Relaxed structures from a DFT study of Zr on Li's site in LiTaO3 (R3c)

They can include metastable forms and reference structures, such as a clean host or a free molecule. Learned potentials proposed many of the starting structures, and made any amorphous part.

A periodic cell (Li15O48Ta16Zr, charge +1), relaxed in DD-RSH-CAM:
80
Lattice="5.1374 -8.8982 0 -5.1374 -8.8982 0 -5.1374 -2.9661 -9.201" pbc="T T T"
Li -7.696 -16.281 -9.178
Zr 0.029 -11.96 -8.921
Ta -5.14 -14.839 -8.466
Ta -7.576 -10.312 -8.493
Ta -2.675 -10.3 -8.5
Ta -5.167 -6.042 -8.503
O -4.144 -19.442 -7.552
O -1.598 -11.67 -7.558
O -4.113 -16.125 -7.518
O -6.77 -15.075 -7.522
O -1.654 -15.045 -7.519
O -4.535 -13.301 -7.52
O -6.693 -11.667 -7.5
O -4.229 -10.592 -7.508
O -1.934 -8.874 -7.514
O -7.024 -8.821 -7.5
O -4.099 -7.312 -7.535
O -4.54 -4.545 -7.411
Li -5.131 -17.77 -6.901
Li -2.601 -13.35 -6.889
Li -2.528 -4.485 -6.856
Li -5.123 -8.892 -6.813
Ta -2.564 -16.306 -6.171
Ta -5.146 -11.877 -6.16
Ta 0.036 -11.883 -6.203
Ta -2.596 -7.423 -6.185
O -3.581 -17.602 -5.228
O -3.204 -14.788 -5.208
O -6.141 -13.184 -5.213
O -1.038 -13.149 -5.178
O -3.518 -12.093 -5.213
O -5.748 -10.343 -5.208
O -0.627 -10.325 -5.193
O -3.592 -8.715 -5.212
O -6.082 -7.632 -5.2
O -0.948 -7.638 -5.22
O -3.185 -5.896 -5.228
O -3.458 -3.193 -5.216
Li -5.149 -14.845 -4.644
Li -7.698 -10.372 -4.615
Li -2.574 -10.385 -4.647
Li -5.132 -5.929 -4.618
Ta -2.545 -13.379 -3.917
Ta -5.145 -8.902 -3.867
Ta -0.044 -8.911 -3.945
Ta -2.573 -4.434 -3.907
O -1.64 -18.041 -2.925
O -1.566 -14.65 -2.896
O -4.199 -13.568 -2.91
O 0.936 -13.594 -2.918
O -1.961 -11.835 -2.89
O -4.126 -10.181 -2.897
O 0.999 -10.204 -2.93
O -1.637 -9.121 -2.899
O -4.527 -7.381 -2.903
O 0.613 -7.392 -2.926
O -1.56 -5.751 -2.926
O -1.963 -2.941 -2.914
Li -2.574 -16.333 -2.327
Li 0.002 -11.885 -2.313
Li -5.164 -11.82 -2.312
Li -2.577 -7.421 -2.317
Ta 0.002 -5.931 -1.683
Ta 0.022 -14.803 -1.601
Ta -2.522 -10.439 -1.634
Ta 2.474 -10.386 -1.636
O -0.963 -1.746 -0.671
O -0.973 -16.185 -0.612
O -0.621 -13.319 -0.609
O 1.528 -11.688 -0.629
O -3.614 -11.62 -0.595
O -0.941 -10.619 -0.609
O -3.196 -8.867 -0.577
O 1.969 -8.861 -0.617
O -0.997 -7.247 -0.633
O -3.503 -6.167 -0.619
O 1.645 -6.166 -0.644
O -0.624 -4.477 -0.6
Li 2.538 -13.319 -0.007
Li -0.004 -8.934 -0.005

A periodic cell (Li15O48Ta16Zr, charge +2, net moment 1 μB), relaxed in DD-RSH-CAM:
80
Lattice="5.1374 -8.8982 0 -5.1374 -8.8982 0 -5.1374 -2.9661 -9.201" pbc="T T T"
Li -7.665 -16.285 -9.179
Li -2.611 -16.335 -9.166
Zr -10.174 -11.768 -9.12
Ta -5.136 -14.826 -8.45
Ta -7.615 -10.389 -8.505
Ta -2.686 -10.301 -8.47
Ta -5.165 -6.047 -8.493
O -1.52 -11.64 -7.6
O -4.554 -4.339 -7.623
O -4.257 -19.532 -7.501
O -4.125 -16.115 -7.502
O -6.767 -15.064 -7.504
O -1.621 -15.038 -7.504
O -4.528 -13.283 -7.519
O -6.711 -11.717 -7.489
O -4.231 -10.588 -7.482
O -7.093 -8.802 -7.5
O -1.967 -8.843 -7.501
O -4.13 -7.218 -7.481
Li -5.136 -17.783 -6.915
Li -2.568 -13.339 -6.939
Li -2.583 -4.467 -6.929
Li -5.173 -8.891 -6.813
Ta -2.556 -16.356 -6.19
Ta -5.154 -11.878 -6.162
Ta -2.56 -7.408 -6.152
Ta -0.002 -11.847 -6.083
O -3.59 -17.618 -5.206
O -3.192 -14.794 -5.211
O -6.142 -13.175 -5.179
O -1.014 -13.184 -5.237
O -3.508 -12.098 -5.223
O -5.752 -10.347 -5.206
O -0.643 -10.341 -5.18
O -3.579 -8.696 -5.202
O -6.077 -7.655 -5.198
O -0.935 -7.635 -5.192
O -3.184 -5.873 -5.208
O -3.51 -3.19 -5.195
Li -5.146 -5.956 -4.651
Li -5.119 -14.844 -4.639
Li -7.691 -10.369 -4.613
Li -2.593 -10.378 -4.616
Ta -2.605 -13.409 -3.926
Ta -5.136 -8.905 -3.875
Ta -0.006 -8.869 -3.884
Ta -2.52 -4.453 -3.881
O -1.922 -11.852 -2.953
O -1.612 -18.032 -2.886
O -1.554 -14.646 -2.914
O -4.199 -13.563 -2.917
O 0.947 -13.556 -2.909
O -4.112 -10.2 -2.911
O 1.02 -10.181 -2.9
O -1.606 -9.144 -2.918
O -4.537 -7.394 -2.873
O 0.62 -7.357 -2.901
O -1.568 -5.753 -2.885
O -1.956 -2.926 -2.898
Li -2.54 -16.32 -2.315
Li -5.141 -11.848 -2.324
Li 0.016 -11.846 -2.282
Li -2.585 -7.477 -2.315
Ta -2.504 -10.511 -1.66
Ta 0.034 -14.727 -1.649
Ta 2.498 -10.379 -1.605
Ta 0.005 -5.938 -1.615
O -3.119 -8.88 -0.708
O -1.013 -16.129 -0.612
O -0.609 -13.295 -0.608
O -3.581 -11.673 -0.605
O 1.575 -11.676 -0.594
O -0.916 -10.639 -0.629
O 1.969 -8.841 -0.606
O -0.934 -7.192 -0.574
O -3.553 -6.22 -0.606
O 1.648 -6.128 -0.61
O -0.627 -4.374 -0.632
O -0.907 -1.636 -0.609
Li -0.007 -8.951 -0.003

A periodic cell (Li15O48Ta16Zr, charge +2, net moment 1 μB), relaxed in HSE06:
80
Lattice="5.1374 -8.8982 0 -5.1374 -8.8982 0 -5.1374 -2.9661 -9.201" pbc="T T T"
Li -7.703 -16.264 -9.162
Li -2.609 -16.283 -9.194
Li -5.129 -11.912 -9.17
Zr -5.098 -3.107 -9.114
Ta -7.578 -10.322 -8.472
Ta -2.654 -10.302 -8.49
Ta -5.187 -5.999 -8.506
Ta -5.134 -14.836 -8.45
O -4.185 -19.542 -7.598
O -1.493 -11.693 -7.617
O -4.11 -16.146 -7.517
O -6.77 -15.047 -7.508
O -1.661 -15.009 -7.495
O -4.506 -13.299 -7.511
O -6.683 -11.684 -7.498
O -4.201 -10.591 -7.485
O -1.921 -8.865 -7.509
O -7.033 -8.834 -7.489
O -4.093 -7.269 -7.51
O -4.5 -4.361 -7.493
Li -5.127 -17.805 -6.932
Li -7.696 -13.355 -6.906
Li -2.575 -13.323 -6.919
Li -5.116 -8.874 -6.804
Ta -2.569 -16.298 -6.162
Ta -5.133 -11.88 -6.152
Ta -2.608 -7.406 -6.189
Ta 0.016 -11.872 -6.088
O -3.578 -17.625 -5.228
O -3.22 -14.785 -5.19
O -6.139 -13.186 -5.193
O -1.001 -13.177 -5.2
O -3.485 -12.083 -5.208
O -5.757 -10.346 -5.207
O -0.65 -10.321 -5.244
O -3.585 -8.719 -5.202
O -6.075 -7.625 -5.203
O -0.932 -7.619 -5.213
O -3.204 -5.876 -5.214
O -3.486 -3.156 -5.184
Li -7.689 -10.363 -4.609
Li -2.582 -10.361 -4.642
Li -5.133 -5.95 -4.601
Li -0.019 -5.942 -4.627
Ta -2.598 -13.392 -3.885
Ta -5.146 -8.9 -3.872
Ta -0.034 -8.842 -3.927
Ta -2.544 -4.46 -3.881
O 0.962 -10.224 -2.953
O -1.653 -18.02 -2.914
O -1.565 -14.651 -2.899
O 0.933 -13.574 -2.904
O -4.213 -13.544 -2.89
O -1.919 -11.836 -2.92
O -4.14 -10.183 -2.873
O -1.641 -9.112 -2.919
O -4.523 -7.384 -2.888
O 0.646 -7.378 -2.921
O -1.554 -5.774 -2.9
O -1.964 -2.932 -2.927
Li -2.553 -16.317 -2.312
Li 0.006 -11.889 -2.275
Li -2.59 -7.438 -2.302
Li -0.045 -2.924 -2.308
Ta -2.49 -10.466 -1.651
Ta 2.424 -10.377 -1.658
Ta 0.036 -14.774 -1.602
Ta -0.004 -5.935 -1.614
O -0.992 -1.764 -0.712
O -0.967 -16.205 -0.617
O -0.642 -13.315 -0.602
O 1.524 -11.701 -0.632
O -3.6 -11.622 -0.607
O -0.922 -10.605 -0.608
O -3.191 -8.851 -0.62
O 1.941 -8.854 -0.61
O -0.981 -7.277 -0.614
O -3.497 -6.165 -0.603
O 1.669 -6.147 -0.628
O -0.639 -4.488 -0.57

A periodic cell (Li15O48Ta16Zr, charge +2, net moment 1 μB), relaxed in DD-RSH-CAM:
80
Lattice="5.1374 -8.8982 0 -5.1374 -8.8982 0 -5.1374 -2.9661 -9.201" pbc="T T T"
Li -7.702 -16.265 -9.165
Li -5.13 -11.916 -9.179
Zr -5.097 -3.107 -9.11
Ta -5.135 -14.837 -8.454
Ta -7.58 -10.321 -8.475
Ta -2.649 -10.307 -8.494
Ta -5.187 -6 -8.512
O -4.182 -19.56 -7.603
O -1.477 -11.686 -7.619
O -4.106 -16.127 -7.514
O -6.758 -15.061 -7.506
O -1.65 -15.019 -7.493
O -4.524 -13.302 -7.509
O -6.676 -11.665 -7.497
O -4.182 -10.608 -7.483
O -1.936 -8.871 -7.508
O -7.053 -8.838 -7.488
O -4.082 -7.255 -7.504
O -4.514 -4.344 -7.493
Li -5.132 -17.8 -6.94
Li -7.694 -13.356 -6.915
Li -2.578 -13.329 -6.928
Li -5.115 -8.871 -6.812
Ta -2.568 -16.298 -6.166
Ta -5.133 -11.879 -6.154
Ta -2.613 -7.404 -6.193
Ta 0.018 -11.872 -6.075
O -3.586 -17.606 -5.228
O -3.2 -14.787 -5.185
O -6.146 -13.169 -5.191
O -1.003 -13.161 -5.191
O -3.497 -12.099 -5.204
O -5.74 -10.348 -5.206
O -0.636 -10.321 -5.24
O -3.591 -8.704 -5.201
O -6.086 -7.637 -5.203
O -0.945 -7.633 -5.208
O -3.187 -5.877 -5.21
O -3.496 -3.166 -5.174
Li -2.586 -10.361 -4.654
Li -5.158 -14.841 -4.642
Li -7.688 -10.359 -4.615
Li -5.131 -5.954 -4.607
Ta -2.596 -13.393 -3.882
Ta -5.147 -8.9 -3.875
Ta -0.034 -8.839 -3.929
Ta -2.542 -4.461 -3.88
O -1.642 -18.032 -2.915
O -1.561 -14.637 -2.892
O -4.2 -13.561 -2.885
O 0.946 -13.59 -2.897
O -1.939 -11.837 -2.911
O -4.137 -10.166 -2.87
O 0.97 -10.207 -2.948
O -1.63 -9.123 -2.914
O -4.539 -7.388 -2.886
O 0.628 -7.379 -2.918
O -1.548 -5.758 -2.897
O -1.976 -2.936 -2.92
Li -2.554 -16.321 -2.322
Li 0.006 -11.891 -2.283
Li -2.594 -7.439 -2.312
Li -0.045 -2.917 -2.314
Ta -2.495 -10.461 -1.655
Ta 2.425 -10.375 -1.662
Ta 0.036 -14.781 -1.603
Ta -0.005 -5.935 -1.614
O -0.995 -1.748 -0.703
O -0.955 -16.209 -0.607
O -0.624 -13.323 -0.599
O 1.519 -11.684 -0.633
O -3.608 -11.603 -0.607
O -0.939 -10.617 -0.606
O -3.199 -8.856 -0.61
O 1.959 -8.861 -0.61
O -0.991 -7.265 -0.612
O -3.507 -6.175 -0.602
O 1.659 -6.167 -0.624
O -0.622 -4.491 -0.573
Li 2.526 -13.313 -0.002
